Relaxed structures: NaBiTe2

Superlattices of NaBiTe2 and NaBiSe2 were built with (0001) interfaces. Each has n planes of Te and then n of Se, and n was varied. Indices refer to the conventional cell of the ordered crystal (P3m1). Each stands free: its atoms and lattice relaxed, so the two kinds of layer share one in-plane lattice. The two pure crystals are given unstrained, in the same structure.

NaBiTeSe (P3m1), 2 + 2 superlattice, relaxed in PBE (GPAW):
{"group": "P3m1", "cell": {"a": 5.17, "c": 13.37}, "sites": [["Bi", "1c", "2/3", "1/3", 0.2479], ["Bi", "1c", "2/3", "1/3", 0.748], ["Na", "1a", 0, 0, 0.4491], ["Na", "1a", 0, 0, 0.9902], ["Se", "1a", 0, 0, 0.2172], ["Se", "1c", "2/3", "1/3", 0.4422], ["Te", "1a", 0, 0, 0.6953], ["Te", "1c", "2/3", "1/3", 0.96]]}

NaBiTeSe (P3m1), 3 + 3 superlattice, unstable to distortion according to a learned potential, relaxed in PBE (GPAW):
{"group": "P3m1", "cell": {"a": 5.196, "c": 18.856}, "sites": [["Bi", "1c", "2/3", "1/3", 0.1676], ["Bi", "1c", "2/3", "1/3", 0.4841], ["Bi", "1c", "2/3", "1/3", 0.8299], ["Na", "1a", 0, 0, 0.3099], ["Na", "1a", 0, 0, 0.6268], ["Na", "1a", 0, 0, 0.9898], ["Se", "1a", 0, 0, 0.15], ["Se", "1a", 0, 0, 0.4665], ["Se", "1c", "2/3", "1/3", 0.3075], ["Te", "1a", 0, 0, 0.8002], ["Te", "1c", "2/3", "1/3", 0.6356], ["Te", "1c", "2/3", "1/3", 0.9822]]}

NaBiTeSe (P3m1), 4 + 4 superlattice, unstable to distortion according to a learned potential, relaxed in PBE (GPAW):
{"group": "P3m1", "cell": {"a": 5.174, "c": 26.582}, "sites": [["Bi", "1c", "2/3", "1/3", 0.1319], ["Bi", "1c", "2/3", "1/3", 0.3656], ["Bi", "1c", "2/3", "1/3", 0.6168], ["Bi", "1c", "2/3", "1/3", 0.8819], ["Na", "1a", 0, 0, 0.0029], ["Na", "1a", 0, 0, 0.2357], ["Na", "1a", 0, 0, 0.4663], ["Na", "1a", 0, 0, 0.7302], ["Se", "1a", 0, 0, 0.1173], ["Se", "1a", 0, 0, 0.3501], ["Se", "1c", "2/3", "1/3", 0.2298], ["Se", "1c", "2/3", "1/3", 0.4634], ["Te", "1a", 0, 0, 0.5904], ["Te", "1a", 0, 0, 0.8556], ["Te", "1c", "2/3", "1/3", 0.7235], ["Te", "1c", "2/3", "1/3", 0.9887]]}
